Relaxed structures: Sc2InAlN4

A uniaxial stress strained Sc2InAlN4 along [001]. Positive strain is tensile. The atoms and the rest of the lattice relaxed, so that the only stress is the imposed one.

Sc2InAlN4 (P4/mmm), -0.5% uniaxial strain along [001], relaxed in PBEsol (VASP):
{"group": "P4/mmm", "cell": {"a": 3.148, "c": 8.851}, "sites": [["Al", "1d", 0.5, 0.5, 0.5], ["In", "1c", 0.5, 0.5, 0], ["N", "1a", 0, 0, 0], ["N", "1b", 0, 0, 0.5], ["N", "2h", 0.5, 0.5, 0.2718], ["Sc", "2g", 0, 0, 0.2633]]}

Sc2InAlN4 (P4/mmm), -1% uniaxial strain along [001], relaxed in PBEsol (VASP):
{"group": "P4/mmm", "cell": {"a": 3.152, "c": 8.806}, "sites": [["Al", "1d", 0.5, 0.5, 0.5], ["In", "1c", 0.5, 0.5, 0], ["N", "1a", 0, 0, 0], ["N", "1b", 0, 0, 0.5], ["N", "2h", 0.5, 0.5, 0.2715], ["Sc", "2g", 0, 0, 0.2628]]}

Sc2InAlN4 (P4/mmm), -1.5% uniaxial strain along [001], relaxed in PBEsol (VASP):
{"group": "P4/mmm", "cell": {"a": 3.156, "c": 8.762}, "sites": [["Al", "1d", 0.5, 0.5, 0.5], ["In", "1c", 0.5, 0.5, 0], ["N", "1a", 0, 0, 0], ["N", "1b", 0, 0, 0.5], ["N", "2h", 0.5, 0.5, 0.2713], ["Sc", "2g", 0, 0, 0.2624]]}

Sc2InAlN4 (P4/mmm), -1.5% uniaxial strain along [001], other dimensions held, relaxed in PBEsol (VASP):
{"group": "P4/mmm", "cell": {"a": 3.144, "c": 8.762}, "sites": [["Al", "1d", 0.5, 0.5, 0.5], ["In", "1c", 0.5, 0.5, 0], ["N", "1a", 0, 0, 0], ["N", "1b", 0, 0, 0.5], ["N", "2h", 0.5, 0.5, 0.2712], ["Sc", "2g", 0, 0, 0.2623]]}
